V2MnCo (P4/mmm)

The starting structure is that of TiFe (Pm-3m), with Ti replaced by V and Fe replaced by equal parts of Mn and Co in one ordered arrangement.

The geometry is from PBEsol (GPAW, 650 eV cutoff) under symmetry constraints. Values from the machine-learned potential MACE-MPA-0 follow a separate relaxation.

Computing times, on virtual CPUs of a shared Intel Xeon server
Method | k-points | One run
PBEsol (GPAW) | 12×12×6 | 3.5 min on 8 CPUs
r2SCAN (VASP) | 12×12×6 | not given
MACE-MPA-0 | n/a | under 1 s on 1 CPU
One run is the wall time to compute the 4-atom cell from scratch, at fixed geometry with those k-points, plus any analysis of its bands, orbitals and charges, which differs between methods.

The formation energy's elemental references include antiferromagnetic fcc Mn. The Fermi velocity is from interpolated bands, which at times puts it 10 to 20% too low. The density of states is a broadened average over interpolated bands, and can be 20% or more from the value at the Fermi level itself. Bulk V2MnCo was computed with parallel spins. At its relaxed geometry under PBEsol, the lower of two antiparallel starts ends within 15 meV per magnetic atom, so the true order is left open.

Formation energy (eV/atom): PBEsol gives −0.197, MACE-MPA-0 gives −0.208
Spin moment per atom (μB): PBEsol gives 0.39
Volume per atom (Å³): PBEsol gives 11.61, MACE-MPA-0 gives 11.98
Bulk modulus (GPa): MACE-MPA-0 gives 198
Density of states at E_F (states/eV per atom): PBEsol gives 0.85
Shear modulus (GPa): MACE-MPA-0 gives 64
Debye temperature from elasticity (K): MACE-MPA-0 gives 427
Highest phonon at Γ (cm⁻¹): MACE-MPA-0 gives 296
Mean Fermi velocity (10⁵ m/s): PBEsol gives 2.6

It has no band gap in PBEsol, and the states at the Fermi level are mainly V d and Co d.

At 0 K, PBEsol in the program VASP finds no imaginary vibration at the zone centre.

The crystal is tetragonal, P4/mmm (No. 123), with a = 2.864 Å, c = 5.663 Å. Its sites are V 2g (0, 0, 0.245); Mn 1c (1/2, 1/2, 0); Co 1d (1/2, 1/2, 1/2).